Relaxed structures: Ni3Bi4

Biaxial strain was applied to Ni3Bi4 in the (001) plane. Positive strain is tensile. The atoms and the rest of the lattice relaxed, so that the only stress is the imposed one.

Ni3Bi4 (C2/m), +1% biaxial strain in the (001) plane, relaxed in PBE (VASP):
{"group": "C2/m", "cell": {"a": 13.146, "b": 4.227, "c": 5.711, "beta": 106.92}, "sites": [["Bi", "4i", 0.0788, 0.5, 0.3053], ["Bi", "4i", 0.1688, 0, 0.8141], ["Ni", "2a", 0, 0, 0], ["Ni", "4i", 0.2252, 0, 0.332]]}

Ni3Bi4 (C2/m), +2% biaxial strain in the (001) plane, relaxed in PBE (VASP):
{"group": "C2/m", "cell": {"a": 13.278, "b": 4.269, "c": 5.626, "beta": 106.35}, "sites": [["Bi", "4i", 0.0786, 0.5, 0.3046], ["Bi", "4i", 0.1692, 0, 0.8138], ["Ni", "2a", 0, 0, 0], ["Ni", "4i", 0.2261, 0, 0.3363]]}

Ni3Bi4 (C2/m), +3% biaxial strain in the (001) plane, relaxed in PBE (VASP) (doubtful):
{"group": "C2/m", "cell": {"a": 13.41, "b": 4.311, "c": 5.551, "beta": 105.96}, "sites": [["Bi", "4i", 0.0786, 0.5, 0.3039], ["Bi", "4i", 0.1694, 0, 0.8139], ["Ni", "2a", 0, 0, 0], ["Ni", "4i", 0.2274, 0, 0.3394]]}

Ni3Bi4 (C2/m), +3% biaxial strain in the (001) plane, other dimensions held, relaxed in PBE (VASP):
{"group": "C2/m", "cell": {"a": 13.406, "b": 4.311, "c": 5.811, "beta": 107.88}, "sites": [["Bi", "4i", 0.0824, 0.5, 0.3035], ["Bi", "4i", 0.1688, 0, 0.8162], ["Ni", "2a", 0, 0, 0], ["Ni", "4i", 0.2257, 0, 0.3274]]}
